Relaxed structures: TiB

Films of TiB with (001) faces were cut to different thicknesses. Each has the bulk's composition, and bare surfaces. The in-plane lattice was held at the bulk's, and all atoms relaxed.

The (001) surface of TiB (Pnma), 4.6 Å film, relaxed in PBE (VASP):
8
Lattice="6.115 0 0 0 3.0527 0 0 0 16.3995" pbc="T T F"
Ti 1.782 2.29 6.532
B 0.293 0.763 6.983
Ti 4.188 0.763 7.389
B 5.967 2.29 7.723
B 2.909 2.29 8.677
Ti 1.131 0.763 9.01
B 3.35 0.763 9.416
Ti 4.84 2.29 9.867

The (001) surface of TiB (Pnma), 6.8 Å film, relaxed in PBE (VASP):
12
Lattice="6.115 0 0 0 3.0527 0 0 0 18.6828" pbc="T T F"
Ti 1.871 2.29 6.482
B 0.308 0.763 6.814
B 5.961 2.29 7.478
Ti 4.155 0.763 7.613
Ti 1.11 0.763 8.887
B 2.867 2.29 8.88
B 3.248 0.763 9.803
Ti 5.005 2.29 9.796
Ti 1.96 2.29 11.07
B 0.154 0.763 11.204
B 5.807 2.29 11.869
Ti 4.244 0.763 12.201

The (001) surface of TiB (Pnma), 9.1 Å film, relaxed in PBE (VASP):
16
Lattice="6.115 0 0 0 3.0527 0 0 0 20.9661" pbc="T T F"
Ti 1.848 2.29 6.462
B 0.299 0.763 6.799
B 5.945 2.29 7.502
Ti 4.156 0.763 7.607
Ti 1.088 0.763 8.857
B 2.866 2.29 8.855
B 3.235 0.763 9.752
Ti 5.022 2.29 9.883
Ti 1.964 2.29 11.083
B 0.178 0.763 11.214
Ti 4.146 0.763 12.109
B 5.924 2.29 12.111
Ti 1.099 0.763 13.359
B 2.888 2.29 13.464
B 3.356 0.763 14.167
Ti 4.906 2.29 14.504
